Trigonal Ti2W3C2N3 from first principles

Ti2W3C2N3 was built from Nb2W3C2N3 (P3m1; itself made from WN by substitution) by replacing Nb by Ti.

We optimised the atoms and lattice with plane-wave r2SCAN, keeping the symmetry. For comparison we relaxed it with the hybrid HSE06 and PBEsol.

Computing times, on virtual CPUs of a shared AMD EPYC server
Method | k-points | One run
r2SCAN | 12×12×2 | 1.7 min on 1 CPU
PBEsol | 12×12×2 | 72 s on 1 CPU
HSE06 | 11×11×2 | 1.8 min on 6 CPUs
PBEsol+DMFT (w2dynamics) | 16×16×4 | not given
One run is the wall time to compute the 10-atom cell from scratch, at fixed geometry with those k-points, plus any analysis of its bands, orbitals and charges, which differs between methods. DMFT's k-points and times are for primitive cells, which can have fewer atoms, and one run covers its bands and all the iterations of its loop.

r2SCAN tends to overstate a metal's moments. The formation energy's elemental references include diamond-cubic C. HSE06 tends to make a metal's bands too wide and its moments too large, so a GGA is often nearer to measurement. The spins were started parallel, and another order may lie lower.

Property | Method and value
Formation energy (eV/atom) | r2SCAN gives −0.723, HSE06 gives −0.650, PBEsol gives −0.737
Spin moment per atom (μB) | r2SCAN gives 0.14, HSE06 gives 0.15, PBEsol gives 0.02
Volume per atom (Å³) | r2SCAN gives 10.18, HSE06 gives 10.03, PBEsol gives 10.00
Bulk modulus (GPa) | PBEsol gives 337

It has no band gap in r2SCAN, and the states at the Fermi level are mainly Ti d and W d. It has none in HSE06 either. Dynamical mean-field theory (PBEsol+DMFT in w2dynamics; U = 4.6 eV and J = 0.57 eV on Ti d; a static U of 6 eV on N p) describes the paramagnet at 600 K. Such results depend on U and J, and some true Mott insulators stay metals. The paramagnet is a Fermi liquid. It has a mass enhancement of 1.2 and no large unscreened d moment.

At 0 K, PBEsol finds no imaginary vibration at the zone centre.

data_Ti2W3C2N3
_symmetry_space_group_name_H-M 'P3m1'
_symmetry_Int_Tables_number 156
_cell_length_a 2.893
_cell_length_b 2.893
_cell_length_c 14.037
_cell_angle_alpha 90
_cell_angle_beta 90
_cell_angle_gamma 120
loop_
_atom_site_label
_atom_site_fract_x
_atom_site_fract_y
_atom_site_fract_z
C1 0 0 0.003
C2 0 0 0.4034
N1 0 0 0.1976
N2 0 0 0.6019
N3 0 0 0.7951
Ti1 0.3333 0.6667 0.2988
Ti2 0.3333 0.6667 0.9025
W1 0.3333 0.6667 0.0992
W2 0.3333 0.6667 0.4973
W3 0.3333 0.6667 0.7012